Orthorhombic HfTiS4 from first principles

The starting structure is that of TiO2 (Pnma), with half of the Ti replaced by Hf and O replaced by S in one ordered arrangement.

The geometry is from r2SCAN (our DFT code, 500 eV cutoff) under symmetry constraints. Single-point runs followed with the hybrid HSE06 (our DFT code). Values from PBEsol (our DFT code) and the machine-learned potential MACE-MPA-0 follow a separate relaxation.

Computing times, on virtual CPUs of a shared AMD EPYC server
Method | k-points | One run
r2SCAN (our DFT code) | 7×7×3 | 88 s on 1 CPU
r2SCAN (GPAW) | 7×7×3 | not given
PBEsol (our DFT code) | 7×7×3 | 65 s on 1 CPU
SCAN+rVV10 (VASP) | 7×7×3 | not given
TPSS (VASP) | 7×7×3 | not given
B3LYP (VASP) | 4×4×2 | not given
HSE06 (our DFT code) | 7×7×3 | 68 s on 8 CPUs
MACE-MPA-0 | n/a | under 1 s on 1 CPU
PBEsol+DMFT (w2dynamics) | 8×8×4 | not given
One run is the wall time to compute the 12-atom cell from scratch, at fixed geometry with those k-points, plus any analysis of its bands, orbitals and charges, which differs between methods. DMFT's k-points and times are for primitive cells, which can have fewer atoms, and one run covers its bands and all the iterations of its loop.

The formation energy's elemental references include the S8 molecule.

Orthorhombic, Pmn21 (No. 31), with a = 4.935 Å, b = 5.021 Å, c = 10.804 Å
S 2a (0, 0.238, 0.0961), 2a (0, 0.253, 0.6572), 2a (0, 0.757, 0.8587), 2a (0, 0.750, 0.3934)
Ti 2a (0, 0.315, 0.8735)
Hf 2a (0, 0.748, 0.6211)

Hf has 6 S at 2.46 to 2.57 Å; Ti has 6 S at 2.22 to 2.81 Å.

Property | r2SCAN | HSE06 | PBEsol | MACE-MPA-0
Band gap (eV) | 0.71 | 1.20 | 0.16 | n/a
Formation energy (eV/atom) | −1.529 | n/a | −1.330 | −1.286
Volume per atom (Å³) | 22.31 | n/a | 21.22 | 22.27
Harmonic-mean electron mass (m_e) | 0.899 | 0.670 | n/a | n/a
Harmonic-mean hole mass (m_e) | 0.92 | 0.88 | n/a | n/a

In r2SCAN the gap is indirect; the valence edge is mainly S p; the conduction edge is mainly Ti d and Hf d. The hybrid B3LYP in the program VASP disagrees on the band gap, giving 1.59 eV. Dynamical mean-field theory (PBEsol+DMFT in w2dynamics; U = 3.7 eV and J = 0.57 eV on Ti d; a static U of 3 eV on S p) describes the paramagnet at 600 K. Such results depend on U and J, and a gap is typically 0.6 eV off. The paramagnet is an insulator, whose states are 5% Ti d just below the gap and 73% just above. It has a gap of about 0.7 eV and no large unscreened d moment.

At 0 K, PBEsol finds it unstable, with imaginary vibration at the zone centre (down to 30i cm⁻¹).